Relaxed structures: C2H7ClN4O4S

In C2H7ClN4O4S, every S atom was replaced by Se or Te. Each began in the structure of C2H7ClN4O4S, and the atoms and the lattice relaxed within its symmetry.

C2H7ClN4O4S (P-1), relaxed in HSE06+D3 (VASP):
{"group": "P-1", "cell": {"a": 5.788, "b": 8.502, "c": 9.067, "alpha": 109.42, "beta": 91.74, "gamma": 105.7}, "sites": [["C", "2i", 0.0611, 0.2395, 0.6997], ["C", "2i", 0.2094, 0.5879, 0.1703], ["Cl", "2i", 0.3384, 0.7776, 0.667], ["H", "2i", 0.0381, 0.4631, 0.683], ["H", "2i", 0.0611, 0.0125, 0.7292], ["H", "2i", 0.1467, 0.3543, 0.2048], ["H", "2i", 0.154, 0.8881, 0.1819], ["H", "2i", 0.3021, 0.3515, 0.5791], ["H", "2i", 0.3189, 0.1515, 0.5786], ["H", "2i", 0.3762, 0.4016, 0.0924], ["N", "2i", 0.0148, 0.8891, 0.2484], ["N", "2i", 0.0314, 0.623, 0.2626], ["N", "2i", 0.231, 0.2431, 0.605], ["N", "2i", 0.2519, 0.44, 0.1611], ["O", "2i", 0.1407, 0.8106, 0.7521], ["O", "2i", 0.2726, 0.5938, 0.5735], ["O", "2i", 0.376, 0.8759, 0.5645], ["O", "2i", 0.4489, 0.1761, 0.2273], ["S", "2i", 0.3614, 0.7165, 0.0787]]}

C2H7ClN4O4S (P-1), relaxed in rVV10 (our DFT code):
{"group": "P-1", "cell": {"a": 5.821, "b": 8.559, "c": 8.87, "alpha": 109.68, "beta": 92.27, "gamma": 105.95}, "sites": [["C", "2i", 0.0641, 0.2398, 0.7001], ["C", "2i", 0.2097, 0.5881, 0.1709], ["Cl", "2i", 0.3447, 0.7833, 0.6743], ["H", "2i", 0.0425, 0.4637, 0.681], ["H", "2i", 0.0659, 0.0139, 0.7336], ["H", "2i", 0.1426, 0.3527, 0.2047], ["H", "2i", 0.1534, 0.8887, 0.179], ["H", "2i", 0.313, 0.353, 0.5811], ["H", "2i", 0.3252, 0.1519, 0.5805], ["H", "2i", 0.3772, 0.4011, 0.0929], ["N", "2i", 0.012, 0.8886, 0.2454], ["N", "2i", 0.0287, 0.6226, 0.263], ["N", "2i", 0.2342, 0.2418, 0.6024], ["N", "2i", 0.2532, 0.4404, 0.1637], ["O", "2i", 0.1442, 0.8181, 0.7652], ["O", "2i", 0.274, 0.5931, 0.575], ["O", "2i", 0.3799, 0.8825, 0.5653], ["O", "2i", 0.4339, 0.1679, 0.2146], ["S", "2i", 0.3655, 0.7179, 0.0773]]}

C2H7ClN4O4S (P-1), relaxed in r2SCAN+D3(BJ) (our DFT code):
{"group": "P-1", "cell": {"a": 5.746, "b": 8.497, "c": 8.939, "alpha": 109.5, "beta": 92.46, "gamma": 105.49}, "sites": [["C", "2i", 0.0653, 0.2403, 0.6976], ["C", "2i", 0.209, 0.5885, 0.1715], ["Cl", "2i", 0.3437, 0.7798, 0.6696], ["H", "2i", 0.0409, 0.4649, 0.6822], ["H", "2i", 0.0677, 0.0131, 0.7258], ["H", "2i", 0.149, 0.3551, 0.2065], ["H", "2i", 0.1499, 0.8888, 0.1836], ["H", "2i", 0.3106, 0.3538, 0.5792], ["H", "2i", 0.3254, 0.1528, 0.5777], ["H", "2i", 0.3792, 0.4028, 0.0935], ["N", "2i", 0.0102, 0.8892, 0.2507], ["N", "2i", 0.028, 0.6218, 0.2634], ["N", "2i", 0.2348, 0.2434, 0.6012], ["N", "2i", 0.2553, 0.4415, 0.1637], ["O", "2i", 0.1441, 0.81, 0.7587], ["O", "2i", 0.2786, 0.5938, 0.5708], ["O", "2i", 0.3745, 0.8808, 0.5657], ["O", "2i", 0.4354, 0.1721, 0.223], ["S", "2i", 0.3608, 0.7182, 0.0789]]}

C2H7ClN4O4S (P-1), relaxed in optPBE-vdW (VASP):
{"group": "P-1", "cell": {"a": 5.892, "b": 8.635, "c": 8.948, "alpha": 110.23, "beta": 92.06, "gamma": 105.88}, "sites": [["C", "2i", 0.0644, 0.2411, 0.7015], ["C", "2i", 0.209, 0.5886, 0.1711], ["Cl", "2i", 0.3449, 0.7834, 0.6749], ["H", "2i", 0.0399, 0.4616, 0.6814], ["H", "2i", 0.0693, 0.0191, 0.736], ["H", "2i", 0.1462, 0.3563, 0.2068], ["H", "2i", 0.1466, 0.8838, 0.1759], ["H", "2i", 0.3061, 0.3493, 0.5788], ["H", "2i", 0.3216, 0.1524, 0.5818], ["H", "2i", 0.3762, 0.4032, 0.0953], ["N", "2i", 0.0076, 0.8843, 0.2424], ["N", "2i", 0.0289, 0.623, 0.2626], ["N", "2i", 0.2312, 0.2412, 0.6032], ["N", "2i", 0.2529, 0.4424, 0.1648], ["O", "2i", 0.1497, 0.8193, 0.7669], ["O", "2i", 0.2737, 0.595, 0.5755], ["O", "2i", 0.3787, 0.8812, 0.5677], ["O", "2i", 0.436, 0.169, 0.2169], ["S", "2i", 0.3614, 0.7153, 0.0782]]}

C2H7ClN4O4Se (P-1), relaxed in rVV10 (our DFT code):
{"group": "P-1", "cell": {"a": 5.793, "b": 8.55, "c": 9.219, "alpha": 107.93, "beta": 92.8, "gamma": 105.83}, "sites": [["C", "2i", 0.0602, 0.2321, 0.695], ["C", "2i", 0.2078, 0.5952, 0.1775], ["Cl", "2i", 0.3404, 0.7716, 0.6605], ["H", "2i", 0.0366, 0.456, 0.676], ["H", "2i", 0.0607, 0.0037, 0.7241], ["H", "2i", 0.1518, 0.3646, 0.2193], ["H", "2i", 0.1559, 0.9008, 0.1883], ["H", "2i", 0.3089, 0.3496, 0.5811], ["H", "2i", 0.3201, 0.1472, 0.5782], ["H", "2i", 0.3758, 0.4102, 0.1037], ["N", "2i", 0.0181, 0.8995, 0.2554], ["N", "2i", 0.0314, 0.6301, 0.2681], ["N", "2i", 0.2307, 0.2378, 0.6018], ["N", "2i", 0.2564, 0.4506, 0.1744], ["O", "2i", 0.1347, 0.8017, 0.7434], ["O", "2i", 0.2727, 0.5852, 0.5651], ["O", "2i", 0.3811, 0.8764, 0.5584], ["O", "2i", 0.4412, 0.1837, 0.2303], ["Se", "2i", 0.37, 0.7306, 0.0672]]}

C2H7ClN4O4Se (P-1), relaxed in r2SCAN+D3(BJ) (our DFT code):
{"group": "P-1", "cell": {"a": 5.721, "b": 8.466, "c": 9.301, "alpha": 107.94, "beta": 92.82, "gamma": 105.43}, "sites": [["C", "2i", 0.0608, 0.2321, 0.6928], ["C", "2i", 0.2081, 0.596, 0.1775], ["Cl", "2i", 0.3389, 0.7672, 0.6549], ["H", "2i", 0.0316, 0.4564, 0.6765], ["H", "2i", 0.0626, 0.0022, 0.7169], ["H", "2i", 0.1529, 0.9018, 0.1929], ["H", "2i", 0.1627, 0.3681, 0.2218], ["H", "2i", 0.3056, 0.3505, 0.5793], ["H", "2i", 0.32, 0.1477, 0.5757], ["H", "2i", 0.3804, 0.4126, 0.104], ["N", "2i", 0.0168, 0.9009, 0.2604], ["N", "2i", 0.032, 0.6298, 0.2683], ["N", "2i", 0.2312, 0.2393, 0.6011], ["N", "2i", 0.261, 0.4524, 0.1742], ["O", "2i", 0.1338, 0.7915, 0.7366], ["O", "2i", 0.2775, 0.5852, 0.5579], ["O", "2i", 0.3754, 0.8761, 0.5597], ["O", "2i", 0.4436, 0.1896, 0.2399], ["Se", "2i", 0.363, 0.7305, 0.0684]]}

C2H7ClN4O4Se (P-1), relaxed in optPBE-vdW (VASP):
{"group": "P-1", "cell": {"a": 5.82, "b": 8.595, "c": 9.391, "alpha": 107.91, "beta": 92.9, "gamma": 105.62}, "sites": [["C", "2i", 0.0586, 0.2304, 0.6967], ["C", "2i", 0.2087, 0.5985, 0.1765], ["Cl", "2i", 0.3389, 0.7671, 0.6563], ["H", "2i", 0.0288, 0.4512, 0.6768], ["H", "2i", 0.0611, 0.0036, 0.725], ["H", "2i", 0.1507, 0.9001, 0.1859], ["H", "2i", 0.1636, 0.3726, 0.2229], ["H", "2i", 0.2993, 0.3441, 0.5797], ["H", "2i", 0.3141, 0.1447, 0.5798], ["H", "2i", 0.3795, 0.4161, 0.106], ["N", "2i", 0.0158, 0.8995, 0.253], ["N", "2i", 0.0336, 0.6329, 0.2666], ["N", "2i", 0.2257, 0.235, 0.6037], ["N", "2i", 0.2609, 0.4561, 0.1751], ["O", "2i", 0.1334, 0.7939, 0.7367], ["O", "2i", 0.2753, 0.5842, 0.5603], ["O", "2i", 0.3796, 0.8744, 0.5594], ["O", "2i", 0.4456, 0.1898, 0.2361], ["Se", "2i", 0.3635, 0.7305, 0.0653]]}

C2H7ClN4O4Te (P-1), relaxed in rVV10 (our DFT code):
{"group": "P-1", "cell": {"a": 5.716, "b": 8.318, "c": 9.944, "alpha": 104.04, "beta": 93.57, "gamma": 105.35}, "sites": [["C", "2i", 0.0489, 0.2076, 0.6927], ["C", "2i", 0.2138, 0.6204, 0.1824], ["Cl", "2i", 0.3279, 0.7399, 0.6279], ["H", "2i", 0.0112, 0.4357, 0.6727], ["H", "2i", 0.048, 0.9688, 0.7153], ["H", "2i", 0.1588, 0.9361, 0.1947], ["H", "2i", 0.1945, 0.3983, 0.2446], ["H", "2i", 0.2856, 0.3318, 0.5782], ["H", "2i", 0.3033, 0.1249, 0.5787], ["H", "2i", 0.389, 0.4355, 0.1194], ["N", "2i", 0.028, 0.9309, 0.2617], ["N", "2i", 0.0431, 0.6525, 0.2707], ["N", "2i", 0.2179, 0.2193, 0.6053], ["N", "2i", 0.2769, 0.479, 0.1875], ["O", "2i", 0.1102, 0.7509, 0.6999], ["O", "2i", 0.2755, 0.563, 0.5329], ["O", "2i", 0.3713, 0.8676, 0.5453], ["O", "2i", 0.458, 0.2258, 0.2695], ["Te", "2i", 0.37, 0.7622, 0.0448]]}

C2H7ClN4O4Te (P-1), relaxed in r2SCAN+D3(BJ) (our DFT code):
{"group": "P-1", "cell": {"a": 5.69, "b": 8.286, "c": 9.954, "alpha": 104.69, "beta": 92.93, "gamma": 105.18}, "sites": [["C", "2i", 0.0502, 0.2109, 0.6879], ["C", "2i", 0.2141, 0.6188, 0.1852], ["Cl", "2i", 0.3283, 0.7405, 0.6274], ["H", "2i", 0.0091, 0.4378, 0.6706], ["H", "2i", 0.0534, 0.9737, 0.7079], ["H", "2i", 0.1553, 0.9333, 0.2013], ["H", "2i", 0.2038, 0.401, 0.2487], ["H", "2i", 0.2854, 0.336, 0.575], ["H", "2i", 0.3053, 0.13, 0.5736], ["H", "2i", 0.3927, 0.4365, 0.1216], ["N", "2i", 0.0261, 0.9282, 0.2691], ["N", "2i", 0.0436, 0.6504, 0.274], ["N", "2i", 0.2195, 0.2238, 0.6012], ["N", "2i", 0.2809, 0.4795, 0.1901], ["O", "2i", 0.1175, 0.7493, 0.7026], ["O", "2i", 0.2762, 0.5676, 0.5302], ["O", "2i", 0.3665, 0.8691, 0.5496], ["O", "2i", 0.4572, 0.2277, 0.2763], ["Te", "2i", 0.3626, 0.7583, 0.0486]]}

C2H7ClN4O4Te (P-1), relaxed in optPBE-vdW (VASP):
{"group": "P-1", "cell": {"a": 5.796, "b": 8.375, "c": 10.07, "alpha": 104.35, "beta": 93.22, "gamma": 105.04}, "sites": [["C", "2i", 0.0498, 0.2091, 0.6939], ["C", "2i", 0.213, 0.6209, 0.1821], ["Cl", "2i", 0.3281, 0.7386, 0.6259], ["H", "2i", 0.0099, 0.4352, 0.6751], ["H", "2i", 0.0525, 0.9728, 0.7159], ["H", "2i", 0.1509, 0.9325, 0.1934], ["H", "2i", 0.2045, 0.4041, 0.2473], ["H", "2i", 0.279, 0.3304, 0.5778], ["H", "2i", 0.3009, 0.1268, 0.5801], ["H", "2i", 0.3906, 0.439, 0.1212], ["N", "2i", 0.0232, 0.9279, 0.2605], ["N", "2i", 0.043, 0.6524, 0.2695], ["N", "2i", 0.216, 0.2203, 0.6068], ["N", "2i", 0.2791, 0.4819, 0.1882], ["O", "2i", 0.118, 0.75, 0.7007], ["O", "2i", 0.2751, 0.5641, 0.5311], ["O", "2i", 0.3666, 0.8653, 0.5453], ["O", "2i", 0.4585, 0.2284, 0.2766], ["Te", "2i", 0.3618, 0.7594, 0.0447]]}
